Relaxed structures: Co2HfSi2

In Co2HfSi2, every Si atom was replaced by V, Ga or Pt. Each began in the structure of Co2HfSi2, and the atoms and the lattice relaxed within its symmetry.

Co2HfV2 (I4/mmm), unstable to distortion according to a learned potential, relaxed in PBEsol (VASP):
{"group": "I4/mmm", "cell": {"a": 3.797, "c": 9.766}, "sites": [["Co", "4d", 0, 0.5, 0.25], ["Hf", "2a", 0, 0, 0], ["V", "4e", 0, 0, 0.3745]]}

Co2HfGa2 (I4/mmm), held on the lattice of Co2HfSi2, relaxed in PBEsol (VASP):
{"group": "I4/mmm", "cell": {"a": 3.689, "c": 9.523}, "sites": [["Co", "4d", 0, 0.5, 0.25], ["Ga", "4e", 0, 0, 0.3808], ["Hf", "2a", 0, 0, 0]]}
